Cu2Cr2V2O11 (C2/m)

The starting structure is that of Ag2V4O11 (C2/m), with the V on one of its sites replaced by Cr, and Ag replaced by Cu.

VASP relaxed the atoms and the lattice in PBE+U, with PBE PAW potentials (O, V_pv, Cr_pv, Cu), a 520 eV cutoff, Gaussian smearing of 0.05 eV, U = 3.25 eV on V d, U = 3.7 eV on Cr d and 6×6×6 k-points along the computed cell's own vectors. r2SCAN was run once at that geometry, with no U, from the same starting spins. Its potential for Cr has the 3p shell in the core. The spins are collinear and spin–orbit coupling is left out, so no moment has an orbital part. An atom's moment is the part within a sphere round it, so the atoms' moments needn't add up to the cell's. In a test, such moments on V to Ni lay typically 0.2 to 0.4 μB from measured ordered moments. In a test, a search of spin orders like the one below ended with antiparallel spins for three in four known antiferromagnets, and with parallel ones for seven in eight ferromagnets.

Computing times, on virtual CPUs of a shared server
Method | k-points | Work | Runs | Total CPU time
PBE+U (VASP) | 6×6×6 | 1 cell of 17 atoms, relaxed | 8 | 10 h
r2SCAN (VASP) | 6×6×6 | 1 cell of 17 atoms, fixed geometry | 1 | 2.6 h
A total includes any relaxation, mostly from another method's geometry, and further runs for band edges, spin states, other properties or references, whose cells and meshes can differ.

A machine-learned potential finds that the relaxed structure, once disturbed, distorts and gains about 100 meV per atom or more. In a metal, r2SCAN tends to overstate moments. The PBE+U formation energy is against the pure elements, each relaxed by the same method but with no U on V or Cr. It includes the fitted corrections of Wang et al. (2021) that the Materials Project uses: −0.687 eV for each O, −1.700 eV for each V and −1.999 eV for each Cr. In a test on known compounds, such values lay typically 0.05 eV per atom from measured enthalpies, and over 0.18 in one case of ten. It doesn't show whether the crystal is stable against other compounds.

Net spin moment of the 17-atom cell: PBE+U gives 2.00 μB, r2SCAN gives 1.99 μB
Formation energy: PBE+U gives −1.721 eV/atom
Volume: PBE+U gives 12.15 Å³ per atom

In PBE+U the state given has antiparallel spins that don't cancel, and no gap or one of under 0.1 eV. Its spins started with sizes of 3 μB on V, 4 μB on Cr and 1 μB on Cu. The crystal was first relaxed from a start with parallel spins, and two other patterns of signs were then tried at that geometry. The first state is the one given. The nearest other had antiparallel spins that cancel, and lay within 1 meV per atom of Cr or Cu of it, above or below. So small a difference leaves the true order open. The relaxation kept the symmetry of the atoms and their starting spins. Any distortions of under 0.02 Å were then averaged out.

The crystal is monoclinic, C2/m (No. 12), with a = 15.674 Å, b = 3.675 Å, c = 8.491 Å, β = 122.4°. These and the sites are of the conventional cell, and the computed one has 17 atoms.

Element | Site | Position | Spin moment in PBE+U (μB) | Spin moment in r2SCAN (μB)
O | 4i | 0.4871, 0, 0.3056 | −0.01 | −0.01
O | 4i | 0.3098, 0, 0.2952 | −0.06 | −0.05
O | 4i | 0.1637, 0, 0.3625 | −0.35 | −0.26
O | 2a | 0, 0, 0 | −0.18 | −0.13
O | 4i | 0.6527, 0, 0.1024 | −0.07 | −0.03
O | 4i | 0.8372, 0, 0.0784 | −0.03 | −0.02
V | 4i | 0.3668, 0, 0.1533 | 0.01 | 0.03
Cr | 4i | 0.1352, 0, 0.1400 | 2.01 | 1.74
Cu | 4i | 0.1746, 0, 0.5874 | −0.38 | −0.34